Trigonal MgTiF6 from first principles

The starting structure is a calculated one from the Alexandria database (agm005745328).

How was it computed?
The geometry is from HSE06 (VASP, 520 eV cutoff) under symmetry constraints. Single-point runs followed with TASK (VASP). Values from r2SCAN (VASP) and the machine-learned potential PET-MAD-S 1.6 follow a separate relaxation.

Computing times, on virtual CPUs of a shared AMD EPYC server
Method | k-points | One run
HSE06 (VASP) | 3×3×2 | 5.9 min on 16 CPUs
r2SCAN (VASP) | 6×6×3 | 6.3 min on 4 CPUs
TASK (VASP) | 6×6×3 | 26 min on 2 CPUs
B3PW91 (VASP) | 3×3×2 | 3.8 min on 12 CPUs
PET-MAD-S 1.6 | n/a | under 1 s on 1 CPU
One run is the wall time to compute the 16-atom cell from scratch, at fixed geometry with those k-points, plus any analysis of its bands, orbitals and charges, which differs between methods. Semilocal runs correct the energies, forces and stresses of HSE06 (VASP) for a coarse k-mesh, and a single run's time leaves them out.

TASK is a meta-GGA for band gaps, whose exchange depends strongly on the kinetic energy density, with LDA correlation. The HSE06 k-mesh is coarse, which can put its gap about 0.05 eV off.

What does the calculation predict?
Property | HSE06 | r2SCAN | PET-MAD-S 1.6 | TASK
Band gap (eV) | 7.02 | 5.33 | n/a | 6.03
Formation energy (eV/atom) | −3.643 | −3.770 | −3.770 | n/a
Volume per atom (Å³) | 12.59 | 12.02 | 12.12 | n/a
Bulk modulus (GPa) | n/a | n/a | 35 | n/a

In HSE06 the gap is nearly direct.

What is known of its stability?
At 0 K, PET-MAD-S 1.6 finds no imaginary vibration in a supercell of 64 atoms.

Where are the atoms?
The crystal is trigonal (P-31c). Its primitive cell in extended XYZ format, in Å:
16
Lattice="0 4.3544 2.514 0 -4.3544 2.514 9.2012 0 0" pbc="T T T"
F 1.087 -1.191 0.948
F 8.114 1.191 4.08
F 1.087 -0.225 3.523
F 8.114 0.225 1.505
F 1.087 -2.938 3.071
F 8.114 2.938 1.957
F 3.514 -1.191 4.08
F 5.687 1.191 0.948
F 3.514 -0.225 1.505
F 5.687 0.225 3.523
F 3.514 -2.938 1.957
F 5.687 2.938 3.071
Mg 2.3 -1.451 2.514
Mg 6.901 1.451 2.514
Ti 0 0 0
Ti 4.601 0 0

Mg has 6 F at 2.00 Å; Ti has 6 F at 1.87 Å.